Relaxed structures: Tl2CdSnCl6

In Tl2CdSnCl6, one Sn atom in 4 was replaced by Cu, In or Bi. All runs used one cell of 40 atoms, in which the atoms and the lattice relaxed.

Tl2CdSnCl6 (R3), relaxed in r2SCAN (our DFT code):
{"group": "R3", "cell": {"a": 7.544, "c": 18.246}, "sites": [["Cd", "3a", 0, 0, 0.7237], ["Cl", "9b", 0.0042, 0.4264, 0.4655], ["Cl", "9b", 0.0998, 0.744, 0.3024], ["Sn", "3a", 0, 0, 0.2241], ["Tl", "3a", 0, 0, 0.495], ["Tl", "3a", 0, 0, 0.9946]]}

Tl2CdSnCl6 (R3), relaxed in PBEsol (our DFT code):
{"group": "R3", "cell": {"a": 7.429, "c": 18.359}, "sites": [["Cd", "3a", 0, 0, 0.723], ["Cl", "9b", 0.0014, 0.4219, 0.463], ["Cl", "9b", 0.0977, 0.7412, 0.3009], ["Sn", "3a", 0, 0, 0.2234], ["Tl", "3a", 0, 0, 0.0018], ["Tl", "3a", 0, 0, 0.501]]}

Tl2CdSnCl6 (R3), relaxed in r2SCAN+SOC (our DFT code):
{"group": "R3", "cell": {"a": 7.533, "c": 18.276}, "sites": [["Cd", "3a", 0, 0, 0.7236], ["Cl", "9b", 0.0036, 0.4252, 0.465], ["Cl", "9b", 0.099, 0.7427, 0.302], ["Sn", "3a", 0, 0, 0.2241], ["Tl", "3a", 0, 0, 0.4962], ["Tl", "3a", 0, 0, 0.996]]}

Tl2CdSnCl6 (R3), relaxed in HSE06 (our DFT code):
{"group": "R3", "cell": {"a": 7.56, "c": 18.671}, "sites": [["Cd", "3a", 0, 0, 0.7235], ["Cl", "9b", 0.0029, 0.4281, 0.4635], ["Cl", "9b", 0.1032, 0.7486, 0.3018], ["Sn", "3a", 0, 0, 0.2242], ["Tl", "3a", 0, 0, 0.4981], ["Tl", "3a", 0, 0, 0.999]]}

Tl2CdSnCl6 (R3), relaxed in LDA (SIESTA):
{"group": "R3", "cell": {"a": 7.448, "c": 17.361}, "sites": [["Cd", "3a", 0, 0, 0.7272], ["Cl", "9b", 0.0001, 0.4146, 0.4658], ["Cl", "9b", 0.092, 0.7264, 0.3006], ["Sn", "3a", 0, 0, 0.2279], ["Tl", "3a", 0, 0, 0.4929], ["Tl", "3a", 0, 0, 0.9936]]}

Cu substituting for Sn in Tl2CdSnCl6 (R3), 1 in 4, relaxed in r2SCAN (our DFT code):
{"group": "R3", "cell": {"a": 14.738, "c": 18.174}, "sites": [["Cd", "3a", 0, 0, 0.2805], ["Cd", "9b", 0.168, 0.3377, 0.6082], ["Cl", "9b", 0.0161, 0.7329, 0.0078], ["Cl", "9b", 0.0202, 0.7882, 0.5134], ["Cl", "9b", 0.0307, 0.8671, 0.2022], ["Cl", "9b", 0.0615, 0.3752, 0.2196], ["Cl", "9b", 0.0853, 0.1735, 0.696], ["Cl", "9b", 0.1265, 0.4364, 0.7125], ["Cl", "9b", 0.1564, 0.0291, 0.3697], ["Cl", "9b", 0.1689, 0.0829, 0.8588], ["Cu", "3a", 0, 0, 0.6907], ["Sn", "9b", 0.0078, 0.5029, 0.7816], ["Tl", "3a", 0, 0, 0.5051], ["Tl", "3a", 0, 0, 0.9874], ["Tl", "9b", 0.0367, 0.5185, 0.5206], ["Tl", "9b", 0.1708, 0.8164, 0.3671]]}

Cu substituting for Sn in Tl2CdSnCl6 (R3), 1 in 4, relaxed in PBEsol (our DFT code):
{"group": "R3", "cell": {"a": 14.545, "c": 17.985}, "sites": [["Cd", "3a", 0, 0, 0.2833], ["Cd", "9b", 0.1681, 0.3389, 0.6077], ["Cl", "9b", 0.0187, 0.7348, 0.0062], ["Cl", "9b", 0.0207, 0.7887, 0.5124], ["Cl", "9b", 0.0288, 0.8644, 0.2065], ["Cl", "9b", 0.0574, 0.3691, 0.2224], ["Cl", "9b", 0.0852, 0.1733, 0.6942], ["Cl", "9b", 0.1324, 0.4397, 0.7142], ["Cl", "9b", 0.1556, 0.0265, 0.3744], ["Cl", "9b", 0.1689, 0.0821, 0.8563], ["Cu", "3a", 0, 0, 0.6789], ["Sn", "9b", 0.0088, 0.5028, 0.7825], ["Tl", "3a", 0, 0, 0.5083], ["Tl", "3a", 0, 0, 0.983], ["Tl", "9b", 0.0378, 0.5201, 0.5182], ["Tl", "9b", 0.168, 0.8129, 0.366]]}

Cu substituting for Sn in Tl2CdSnCl6 (R3), 1 in 4, relaxed in r2SCAN+SOC (our DFT code):
{"group": "R3", "cell": {"a": 14.729, "c": 18.159}, "sites": [["Cd", "3a", 0, 0, 0.2797], ["Cd", "9b", 0.1679, 0.3373, 0.6086], ["Cl", "9b", 0.0166, 0.7319, 0.0073], ["Cl", "9b", 0.0207, 0.7889, 0.5131], ["Cl", "9b", 0.0295, 0.8664, 0.2011], ["Cl", "9b", 0.0615, 0.3748, 0.2202], ["Cl", "9b", 0.0856, 0.1734, 0.6965], ["Cl", "9b", 0.1272, 0.4365, 0.7129], ["Cl", "9b", 0.1559, 0.028, 0.3693], ["Cl", "9b", 0.1689, 0.0829, 0.8593], ["Cu", "3a", 0, 0, 0.6899], ["Sn", "9b", 0.008, 0.503, 0.7816], ["Tl", "3a", 0, 0, 0.5035], ["Tl", "3a", 0, 0, 0.987], ["Tl", "9b", 0.0375, 0.5182, 0.521], ["Tl", "9b", 0.1707, 0.8168, 0.368]]}

Cu substituting for Sn in Tl2CdSnCl6 (R3), 1 in 4, relaxed in HSE06 (our DFT code) (doubtful: the run may have ended in a false, metastable or unconverged electronic or spin state):
{"group": "R3", "cell": {"a": 14.862, "c": 18.431}, "sites": [["Cd", "3a", 0, 0, 0.2771], ["Cd", "9b", 0.1664, 0.3343, 0.6098], ["Cl", "9b", 0.0153, 0.7332, 0.0099], ["Cl", "9b", 0.0193, 0.7865, 0.514], ["Cl", "9b", 0.0331, 0.8697, 0.1985], ["Cl", "9b", 0.0659, 0.3794, 0.2186], ["Cl", "9b", 0.0866, 0.912, 0.6975], ["Cl", "9b", 0.1215, 0.4337, 0.7125], ["Cl", "9b", 0.1568, 0.0325, 0.3659], ["Cl", "9b", 0.1721, 0.084, 0.8635], ["Cu", "3a", 0, 0, 0.6923], ["Sn", "9b", 0.0075, 0.5031, 0.7812], ["Tl", "3a", 0, 0, 0.496], ["Tl", "3a", 0, 0, 0.9885], ["Tl", "9b", 0.0376, 0.517, 0.5216], ["Tl", "9b", 0.17, 0.8179, 0.3681]]}

Cu substituting for Sn in Tl2CdSnCl6 (R3), 1 in 4, relaxed in LDA (SIESTA):
{"group": "R3", "cell": {"a": 14.345, "c": 17.628}, "sites": [["Cd", "3a", 0, 0, 0.286], ["Cd", "9b", 0.1646, 0.3418, 0.6046], ["Cl", "9b", 0.0198, 0.7403, 0.0046], ["Cl", "9b", 0.021, 0.7886, 0.5122], ["Cl", "9b", 0.0251, 0.8582, 0.2131], ["Cl", "9b", 0.0416, 0.348, 0.2294], ["Cl", "9b", 0.0805, 0.1754, 0.6917], ["Cl", "9b", 0.1478, 0.4488, 0.719], ["Cl", "9b", 0.1535, 0.0189, 0.3797], ["Cl", "9b", 0.1669, 0.0779, 0.8501], ["Cu", "3a", 0, 0, 0.6705], ["Sn", "9b", 0.0116, 0.501, 0.7831], ["Tl", "3a", 0, 0, 0.5102], ["Tl", "3a", 0, 0, 0.9807], ["Tl", "9b", 0.039, 0.5298, 0.5146], ["Tl", "9b", 0.1624, 0.8042, 0.3612]]}

In substituting for Sn in Tl2CdSnCl6 (R3), 1 in 4, relaxed in r2SCAN (our DFT code):
{"group": "R3", "cell": {"a": 14.908, "c": 18.236}, "sites": [["Cd", "3a", 0, 0, 0.7208], ["Cd", "9b", 0.003, 0.4997, 0.725], ["Cl", "9b", 0.017, 0.2988, 0.4464], ["Cl", "9b", 0.0237, 0.153, 0.6317], ["Cl", "9b", 0.0261, 0.2246, 0.9542], ["Cl", "9b", 0.0702, 0.6846, 0.6642], ["Cl", "9b", 0.08, 0.1657, 0.1406], ["Cl", "9b", 0.123, 0.6935, 0.1572], ["Cl", "9b", 0.162, 0.1334, 0.7979], ["Cl", "9b", 0.1735, 0.0857, 0.3081], ["In", "3a", 0, 0, 0.2301], ["Sn", "9b", 0.1672, 0.3387, 0.554], ["Tl", "3a", 0, 0, 0.4974], ["Tl", "3a", 0, 0, 0.9927], ["Tl", "9b", 0.0089, 0.518, 0.9789], ["Tl", "9b", 0.1754, 0.8208, 0.8158]]}

In substituting for Sn in Tl2CdSnCl6 (R3), 1 in 4, relaxed in PBEsol (our DFT code) (doubtful: this method may have relaxed the cell to another structure than the given one):
{"group": "R3", "cell": {"a": 14.789, "c": 18.302}, "sites": [["Cd", "3a", 0, 0, 0.2815], ["Cd", "9b", 0.1662, 0.3351, 0.6092], ["Cl", "9b", 0.0057, 0.7875, 0.5312], ["Cl", "9b", 0.0383, 0.8716, 0.2095], ["Cl", "9b", 0.0422, 0.3705, 0.2086], ["Cl", "9b", 0.0527, 0.671, 0.6921], ["Cl", "9b", 0.0568, 0.1734, 0.695], ["Cl", "9b", 0.1312, 0.4493, 0.7024], ["Cl", "9b", 0.153, 0.028, 0.3721], ["Cl", "9b", 0.1672, 0.1101, 0.8632], ["In", "3a", 0, 0, 0.7725], ["Sn", "9b", 0.0015, 0.4989, 0.7784], ["Tl", "3a", 0, 0, 0.505], ["Tl", "3a", 0, 0, 0.9926], ["Tl", "9b", 0.0076, 0.5093, 0.4985], ["Tl", "9b", 0.1647, 0.8252, 0.335]]}

In substituting for Sn in Tl2CdSnCl6 (R3), 1 in 4, relaxed in r2SCAN+SOC (our DFT code):
{"group": "R3", "cell": {"a": 14.897, "c": 18.215}, "sites": [["Cd", "3a", 0, 0, 0.7216], ["Cd", "9b", 0.0028, 0.4996, 0.7249], ["Cl", "9b", 0.0175, 0.2998, 0.4456], ["Cl", "9b", 0.0228, 0.1525, 0.6325], ["Cl", "9b", 0.0266, 0.2241, 0.9536], ["Cl", "9b", 0.0699, 0.6854, 0.6646], ["Cl", "9b", 0.0799, 0.1658, 0.1404], ["Cl", "9b", 0.1237, 0.6939, 0.1574], ["Cl", "9b", 0.1615, 0.1341, 0.7993], ["Cl", "9b", 0.1739, 0.0866, 0.3075], ["In", "3a", 0, 0, 0.2301], ["Sn", "9b", 0.1674, 0.3391, 0.5539], ["Tl", "3a", 0, 0, 0.4996], ["Tl", "3a", 0, 0, 0.9923], ["Tl", "9b", 0.0086, 0.5182, 0.9778], ["Tl", "9b", 0.1763, 0.8216, 0.8155]]}

In substituting for Sn in Tl2CdSnCl6 (R3), 1 in 4, relaxed in HSE06 (our DFT code):
{"group": "R3", "cell": {"a": 15.016, "c": 18.445}, "sites": [["Cd", "3a", 0, 0, 0.2775], ["Cd", "9b", 0.1663, 0.3356, 0.6087], ["Cl", "9b", 0.0179, 0.7385, 0.0032], ["Cl", "9b", 0.0258, 0.7877, 0.5111], ["Cl", "9b", 0.031, 0.8686, 0.201], ["Cl", "9b", 0.0551, 0.3724, 0.2199], ["Cl", "9b", 0.0859, 0.9105, 0.6944], ["Cl", "9b", 0.1321, 0.4405, 0.7116], ["Cl", "9b", 0.1534, 0.0268, 0.3663], ["Cl", "9b", 0.1658, 0.0793, 0.8613], ["In", "3a", 0, 0, 0.7706], ["Sn", "9b", 0.0058, 0.5009, 0.7788], ["Tl", "3a", 0, 0, 0.0058], ["Tl", "3a", 0, 0, 0.4984], ["Tl", "9b", 0.0198, 0.509, 0.5184], ["Tl", "9b", 0.155, 0.8166, 0.3535]]}

In substituting for Sn in Tl2CdSnCl6 (R3), 1 in 4, relaxed in LDA (SIESTA):
{"group": "R3", "cell": {"a": 14.516, "c": 17.781}, "sites": [["Cd", "3a", 0, 0, 0.2878], ["Cd", "9b", 0.164, 0.3424, 0.6051], ["Cl", "9b", 0.0227, 0.7471, 0.9989], ["Cl", "9b", 0.0255, 0.8591, 0.2161], ["Cl", "9b", 0.0279, 0.7846, 0.5074], ["Cl", "9b", 0.0315, 0.3421, 0.2288], ["Cl", "9b", 0.0831, 0.1728, 0.6809], ["Cl", "9b", 0.1492, 0.0143, 0.3822], ["Cl", "9b", 0.1521, 0.4514, 0.7182], ["Cl", "9b", 0.166, 0.0735, 0.8504], ["In", "3a", 0, 0, 0.7604], ["Sn", "9b", 0.0087, 0.4979, 0.7817], ["Tl", "3a", 0, 0, 0.5148], ["Tl", "3a", 0, 0, 0.9913], ["Tl", "9b", 0.0268, 0.5301, 0.509], ["Tl", "9b", 0.1485, 0.8066, 0.3488]]}

Bi substituting for Sn in Tl2CdSnCl6 (R3), 1 in 4, relaxed in r2SCAN (our DFT code):
{"group": "R3", "cell": {"a": 15.082, "c": 18.473}, "sites": [["Bi", "3a", 0, 0, 0.7799], ["Cd", "3a", 0, 0, 0.2768], ["Cd", "9b", 0.0004, 0.5, 0.2768], ["Cl", "9b", 0.0005, 0.2865, 0.5358], ["Cl", "9b", 0.0025, 0.7877, 0.5337], ["Cl", "9b", 0.0442, 0.8808, 0.2005], ["Cl", "9b", 0.0489, 0.171, 0.6984], ["Cl", "9b", 0.0509, 0.6768, 0.6973], ["Cl", "9b", 0.1259, 0.4476, 0.6987], ["Cl", "9b", 0.1551, 0.0375, 0.3638], ["Cl", "9b", 0.1632, 0.1195, 0.8697], ["Sn", "9b", 0.1674, 0.8322, 0.1092], ["Tl", "3a", 0, 0, 0.015], ["Tl", "3a", 0, 0, 0.5026], ["Tl", "9b", 0.0008, 0.5026, 0.0007], ["Tl", "9b", 0.1676, 0.3384, 0.8363]]}

Bi substituting for Sn in Tl2CdSnCl6 (R3), 1 in 4, relaxed in PBEsol (our DFT code):
{"group": "R3", "cell": {"a": 14.843, "c": 18.613}, "sites": [["Bi", "3a", 0, 0, 0.7809], ["Cd", "3a", 0, 0, 0.2776], ["Cd", "9b", 0.0006, 0.4995, 0.2778], ["Cl", "9b", 0.0019, 0.7891, 0.5361], ["Cl", "9b", 0.0437, 0.8788, 0.2029], ["Cl", "9b", 0.0458, 0.3786, 0.2043], ["Cl", "9b", 0.0469, 0.1721, 0.7008], ["Cl", "9b", 0.0512, 0.6777, 0.6989], ["Cl", "9b", 0.1264, 0.4493, 0.6995], ["Cl", "9b", 0.155, 0.0365, 0.3649], ["Cl", "9b", 0.1621, 0.1211, 0.8719], ["Sn", "9b", 0.167, 0.8319, 0.1103], ["Tl", "3a", 0, 0, 0.0052], ["Tl", "3a", 0, 0, 0.4959], ["Tl", "9b", 0.0013, 0.5034, 0.9946], ["Tl", "9b", 0.1675, 0.3388, 0.8305]]}

Bi substituting for Sn in Tl2CdSnCl6 (R3), 1 in 4, relaxed in r2SCAN+SOC (our DFT code):
{"group": "R3", "cell": {"a": 15.116, "c": 18.271}, "sites": [["Bi", "3a", 0, 0, 0.2247], ["Cd", "3a", 0, 0, 0.7258], ["Cd", "9b", 0.1667, 0.8332, 0.0566], ["Cl", "9b", 0.0008, 0.7912, 0.4605], ["Cl", "9b", 0.0057, 0.2128, 0.9719], ["Cl", "9b", 0.0147, 0.7172, 0.9649], ["Cl", "9b", 0.0409, 0.8711, 0.1297], ["Cl", "9b", 0.0434, 0.1565, 0.6392], ["Cl", "9b", 0.0496, 0.3787, 0.1344], ["Cl", "9b", 0.1643, 0.1168, 0.8015], ["Cl", "9b", 0.1855, 0.0464, 0.2978], ["Sn", "9b", 0.0001, 0.501, 0.2248], ["Tl", "3a", 0, 0, 0.5007], ["Tl", "3a", 0, 0, 0.9941], ["Tl", "9b", 0.0046, 0.4987, 0.4943], ["Tl", "9b", 0.1687, 0.8309, 0.3305]]}

Bi substituting for Sn in Tl2CdSnCl6 (R3), 1 in 4, relaxed in HSE06 (our DFT code) (doubtful: the run may have ended in a false, metastable or unconverged electronic or spin state):
{"group": "R3", "cell": {"a": 15.136, "c": 18.82}, "sites": [["Bi", "3a", 0, 0, 0.7802], ["Cd", "3a", 0, 0, 0.2769], ["Cd", "9b", 0.0002, 0.5, 0.277], ["Cl", "9b", 0.0008, 0.2856, 0.537], ["Cl", "9b", 0.0022, 0.7865, 0.5352], ["Cl", "9b", 0.0451, 0.8813, 0.2024], ["Cl", "9b", 0.0498, 0.17, 0.7001], ["Cl", "9b", 0.052, 0.6763, 0.6976], ["Cl", "9b", 0.1245, 0.4466, 0.6986], ["Cl", "9b", 0.1555, 0.0395, 0.3645], ["Cl", "9b", 0.1622, 0.1185, 0.8697], ["Sn", "9b", 0.1674, 0.832, 0.1092], ["Tl", "3a", 0, 0, 0.0103], ["Tl", "3a", 0, 0, 0.5002], ["Tl", "9b", 0.0009, 0.5025, 0.9979], ["Tl", "9b", 0.1674, 0.3388, 0.8338]]}
